MgNiPd2 (P4/mmm)

This crystal was modelled from MgPtPd2 (P4/mmm) by replacing Pt by Ni.

How was it computed?
r2SCAN: meta-GGA DFT (our DFT code), gave the structure
HSE06: hybrid DFT (our DFT code), relaxed for itself
PBEsol: plane-wave DFT (our DFT code), relaxed for itself

Computing times, on virtual CPUs of a shared AMD EPYC server
Method | k-points | One run
r2SCAN (our DFT code) | 10×10×10 | 42 s on 1 CPU
PBEsol (our DFT code) | 10×10×10 | 25 s on 1 CPU
rSCAN (VASP) | 10×10×10 | not given
MS1 (VASP) | 10×10×10 | not given
HSE06 (our DFT code) | 8×8×8 | 34 s on 4 CPUs
RPA@r2SCAN (VASP) | n/a | not given
PBEsol+DMFT (w2dynamics) | 18×12×12 | not given
One run is the wall time to compute the 4-atom cell from scratch, at fixed geometry with those k-points, plus any analysis of its bands, orbitals and charges, which differs between methods. The RPA's time for a cell covers about twenty starts of its program, on the primitive cell and several k-meshes, which count as one run. DMFT's k-points and times are for primitive cells, which can have fewer atoms, and one run covers its bands and all the iterations of its loop.

The cell's proportions changed by 42% as it relaxed. The properties listed below are for a state with no moment on Ni. HSE06 tends to make a metal's bands too wide and its moments too large, so a GGA is often nearer to measurement. The density of states is a broadened average over interpolated bands, and can be 20% or more from the value at the Fermi level itself.

Where are the atoms?
The crystal is tetragonal (P4/mmm). Its primitive cell in POSCAR format:
MgNiPd2
1.0
-4.3057 0 0
0 -4.3057 0
0 0 2.9998
Mg Pd Ni
1 2 1
Direct
0 0 0
0 0.5 0.5
0.5 0 0.5
0.5 0.5 0

What does the calculation predict?
Formation energy (eV/atom): r2SCAN gives −0.334, HSE06 gives −0.415, PBEsol gives −0.337
Volume per atom (Å³): r2SCAN gives 13.90, HSE06 gives 13.99, PBEsol gives 13.71
Bulk modulus (GPa): HSE06 gives 137, PBEsol gives 153
Density of states at E_F (states/eV per atom): r2SCAN gives 0.70, HSE06 gives 0.49, PBEsol gives 0.74
Shear modulus (GPa): PBEsol gives 48
Debye temperature from elasticity (K): PBEsol gives 324

It has no band gap in r2SCAN, and the states at the Fermi level are mainly Ni d and Pd d. It has none in HSE06 either. Dynamical mean-field theory (PBEsol+DMFT in w2dynamics; U = 8.5 eV and J = 0.93 eV on Ni d) describes the paramagnet at 600 K. Such results depend on U and J. The paramagnet is a metal whose quasiparticles are damped, so its mass enhancement is rough. It has a mass enhancement of 4.8 and unscreened d moments of up to 0.8 μB.

What is known of its stability?
At 0 K, r2SCAN finds no imaginary vibration at the zone centre, though the machine-learned potential PET-OMat-S finds it unstable, with imaginary vibration in a supercell of 64 atoms (down to 27i cm⁻¹). The RPA's numerical error is about 5 meV per atom in a crystal with a clear gap and 15 in one without, or at times three times that, so it doesn't resolve smaller differences. Its formation energies count from magnetic elements whose own energies can be 0.1 to 0.2 eV per atom off. In RPA@r2SCAN (VASP), at the r2SCAN geometry, this crystal's formation energy from the elements is −0.402 eV/atom.